Relaxed structures: SnGeSi4

Biaxial strain was applied to SnGeSi4 in the (001) plane. Positive strain is tensile. The atoms and the rest of the lattice relaxed, so that the only stress is the imposed one.

SnGeSi4 (I-4m2), relaxed in PBEsol (VASP):
{"group": "I-4m2", "cell": {"a": 3.989, "c": 17.013}, "sites": [["Ge", "2c", 0, 0.5, 0.25], ["Si", "4e", 0, 0, 0.1694], ["Si", "4f", 0, 0.5, 0.5934], ["Sn", "2b", 0, 0, 0.5]]}

SnGeSi4 (I-4m2), relaxed in PBE (Quantum ESPRESSO):
{"group": "I-4m2", "cell": {"a": 4.023, "c": 17.175}, "sites": [["Ge", "2c", 0, 0.5, 0.25], ["Si", "4e", 0, 0, 0.1692], ["Si", "4f", 0, 0.5, 0.5935], ["Sn", "2b", 0, 0, 0.5]]}

SnGeSi4 (I-4m2), relaxed in LDA (CP2K):
{"group": "I-4m2", "cell": {"a": 3.95, "c": 16.814}, "sites": [["Ge", "2c", 0, 0.5, 0.25], ["Si", "4e", 0, 0, 0.1693], ["Si", "4f", 0, 0.5, 0.5927], ["Sn", "2b", 0, 0, 0.5]]}

SnGeSi4 (I-4m2), +1.5% biaxial strain in the (001) plane, relaxed in PBEsol (VASP):
{"group": "I-4m2", "cell": {"a": 4.049, "c": 16.803}, "sites": [["Ge", "2c", 0, 0.5, 0.25], ["Si", "4e", 0, 0, 0.1695], ["Si", "4f", 0, 0.5, 0.5933], ["Sn", "2b", 0, 0, 0.5]]}

SnGeSi4 (I-4m2), +1.5% biaxial strain in the (001) plane, relaxed in PBE (Quantum ESPRESSO):
{"group": "I-4m2", "cell": {"a": 4.084, "c": 16.979}, "sites": [["Ge", "2c", 0, 0.5, 0.25], ["Si", "4e", 0, 0, 0.1692], ["Si", "4f", 0, 0.5, 0.5934], ["Sn", "2b", 0, 0, 0.5]]}

SnGeSi4 (I-4m2), +1.5% biaxial strain in the (001) plane, relaxed in LDA (CP2K):
{"group": "I-4m2", "cell": {"a": 4.009, "c": 16.618}, "sites": [["Ge", "2c", 0, 0.5, 0.25], ["Si", "4e", 0, 0, 0.1693], ["Si", "4f", 0, 0.5, 0.5927], ["Sn", "2b", 0, 0, 0.5]]}

SnGeSi4 (I-4m2), +3% biaxial strain in the (001) plane, relaxed in PBEsol (VASP):
{"group": "I-4m2", "cell": {"a": 4.109, "c": 16.58}, "sites": [["Ge", "2c", 0, 0.5, 0.25], ["Si", "4e", 0, 0, 0.1695], ["Si", "4f", 0, 0.5, 0.5934], ["Sn", "2b", 0, 0, 0.5]]}

SnGeSi4 (I-4m2), +4.5% biaxial strain in the (001) plane, relaxed in PBEsol (VASP):
{"group": "I-4m2", "cell": {"a": 4.169, "c": 16.357}, "sites": [["Ge", "2c", 0, 0.5, 0.25], ["Si", "4e", 0, 0, 0.1696], ["Si", "4f", 0, 0.5, 0.5934], ["Sn", "2b", 0, 0, 0.5]]}

SnGeSi4 (I-4m2), +4.5% biaxial strain in the (001) plane, other dimensions held, relaxed in PBEsol (VASP):
{"group": "I-4m2", "cell": {"a": 4.169, "c": 17.013}, "sites": [["Ge", "2c", 0, 0.5, 0.25], ["Si", "4e", 0, 0, 0.1694], ["Si", "4f", 0, 0.5, 0.5929], ["Sn", "2b", 0, 0, 0.5]]}
